Relaxed structures: Y8C3N

One point defect at a time was put into Y8C3N: N-on-C antisite; Y vacancy (next to 2 C and 1 N). The perfect cell has 24 atoms. Its lattice was held, and the atoms relaxed.

Y8C3N (R-3m), relaxed in r2SCAN+SOC:
{"group": "R-3m", "cell": {"a": 7.179, "c": 18.168}, "sites": [["C", "9d", 0, 0.5, 0.5], ["N", "3b", 0, 0, 0.5], ["Y", "6c", 0, 0, 0.2422], ["Y", "18h", 0.0011, 0.5005, 0.2405]]}

A neutral N-on-C antisite in Y8C3N (R-3m), 24-atom cell, relaxed in r2SCAN:
{"group": "C2/m", "cell": {"a": 12.436, "b": 7.18, "c": 12.798, "beta": 108.9}, "sites": [["C", "2a", 0, 0, 0], ["C", "4e", 0.25, 0.25, 0], ["C", "4f", 0.25, 0.25, 0.5], ["N", "2b", 0, 0.5, 0], ["N", "2c", 0, 0, 0.5], ["N", "2d", 0, 0.5, 0.5], ["Y", "4i", 0.1285, 0.5, 0.3875], ["Y", "4i", 0.1285, 0, 0.3875], ["Y", "4i", 0.1289, 0, 0.8865], ["Y", "4i", 0.1291, 0.5, 0.8889], ["Y", "8j", 0.1193, 0.25, 0.61], ["Y", "8j", 0.1202, 0.2509, 0.111]]}

A neutral N-on-C antisite in Y8C3N (R-3m), 24-atom cell, relaxed in PBEsol:
{"group": "C2/m", "cell": {"a": 12.25, "b": 7.073, "c": 12.704, "beta": 108.75}, "sites": [["C", "2d", 0, 0.5, 0.5], ["C", "4e", 0.25, 0.25, 0], ["C", "4f", 0.25, 0.25, 0.5], ["N", "2a", 0, 0, 0], ["N", "2b", 0, 0.5, 0], ["N", "2c", 0, 0, 0.5], ["Y", "4i", 0.1284, 0, 0.888], ["Y", "4i", 0.1285, 0.5, 0.888], ["Y", "4i", 0.129, 0, 0.3891], ["Y", "4i", 0.1291, 0.5, 0.3867], ["Y", "8j", 0.1189, 0.2499, 0.1095], ["Y", "8j", 0.12, 0.2487, 0.6109]]}

A neutral N-on-C antisite in Y8C3N (R-3m), 24-atom cell, relaxed in r2SCAN+SOC:
{"group": "C2/m", "cell": {"a": 12.434, "b": 7.179, "c": 12.802, "beta": 108.89}, "sites": [["C", "2a", 0, 0, 0], ["C", "4e", 0.25, 0.25, 0], ["C", "4f", 0.25, 0.25, 0.5], ["N", "2b", 0, 0.5, 0], ["N", "2c", 0, 0, 0.5], ["N", "2d", 0, 0.5, 0.5], ["Y", "4i", 0.1285, 0.5, 0.3876], ["Y", "4i", 0.1286, 0, 0.3876], ["Y", "4i", 0.129, 0, 0.8866], ["Y", "4i", 0.1291, 0.5, 0.8889], ["Y", "8j", 0.1193, 0.25, 0.61], ["Y", "8j", 0.1202, 0.2509, 0.111]]}

A neutral Y vacancy (next to 2 C and 1 N) in Y8C3N (R-3m), 24-atom cell, relaxed in r2SCAN:
23
Lattice="-7.18 0 0 3.59 -6.2181 0 3.59 -2.0727 12.1084" pbc="T T T"
Y -3.554 -4.131 1.72
Y -0.008 -4.141 1.687
Y -1.789 -1.075 1.72
Y -5.372 -1.044 1.74
C 1.808 -5.189 2.982
C -1.782 -5.177 3.054
N -3.569 -2.085 3.061
C 0.002 -2.086 3.054
Y 0.006 -6.234 4.392
Y 3.604 -6.226 4.42
Y -1.787 -3.113 4.44
Y 1.812 -3.107 4.392
Y 1.79 -5.179 7.618
Y -3.653 -2.036 7.804
Y -1.818 -5.251 7.862
Y 0.048 -2.018 7.862
N 3.429 -6.125 8.94
C 0.133 -6.138 8.956
C 1.792 -3.264 8.956
C -1.807 -3.102 9.124
Y 1.781 -7.186 10.354
Y 0.035 -4.165 10.387
Y 3.524 -4.167 10.354

A neutral Y vacancy (next to 2 C and 1 N) in Y8C3N (R-3m), 24-atom cell, relaxed in PBEsol:
23
Lattice="-7.0726 0 0 3.5363 -6.125 0 3.5363 -2.0417 12.0297" pbc="T T T"
Y -3.506 -4.064 1.71
Y -0.011 -4.077 1.676
Y -1.77 -1.057 1.71
Y -5.289 -1.03 1.728
C -1.76 -5.097 3.033
C 1.777 -5.109 2.978
N -3.519 -2.052 3.039
C -0.002 -2.052 3.033
Y 0.002 -6.141 4.355
Y 3.547 -6.131 4.384
Y -1.769 -3.062 4.4
Y 1.783 -3.057 4.355
Y 1.768 -5.104 7.568
Y -3.588 -2.012 7.744
Y -1.791 -5.168 7.803
Y 0.043 -1.99 7.803
C 0.132 -6.05 8.902
N 3.385 -6.038 8.889
C 1.769 -3.215 8.902
C -1.777 -3.058 9.065
Y 1.765 -7.082 10.298
Y 0.035 -4.103 10.33
Y 3.479 -4.112 10.298

A neutral Y vacancy (next to 2 C and 1 N) in Y8C3N (R-3m), 24-atom cell, relaxed in r2SCAN+SOC:
23
Lattice="-7.1791 0 0 3.5895 -6.2172 0 3.5895 -2.0724 12.112" pbc="T T T"
Y -3.553 -4.131 1.721
Y -0.008 -4.14 1.687
Y -1.789 -1.075 1.721
Y -5.37 -1.044 1.74
C 1.808 -5.189 2.983
C -1.781 -5.176 3.055
N -3.568 -2.085 3.061
C 0.003 -2.086 3.055
Y 0.007 -6.233 4.391
Y 3.604 -6.225 4.419
Y -1.787 -3.113 4.44
Y 1.812 -3.107 4.391
Y 1.789 -5.178 7.621
Y -3.653 -2.036 7.808
Y -1.819 -5.25 7.866
Y 0.048 -2.017 7.866
N 3.428 -6.124 8.943
C 0.132 -6.137 8.959
C 1.791 -3.263 8.959
C -1.807 -3.102 9.128
Y 1.78 -7.185 10.358
Y 0.034 -4.164 10.392
Y 3.523 -4.166 10.358
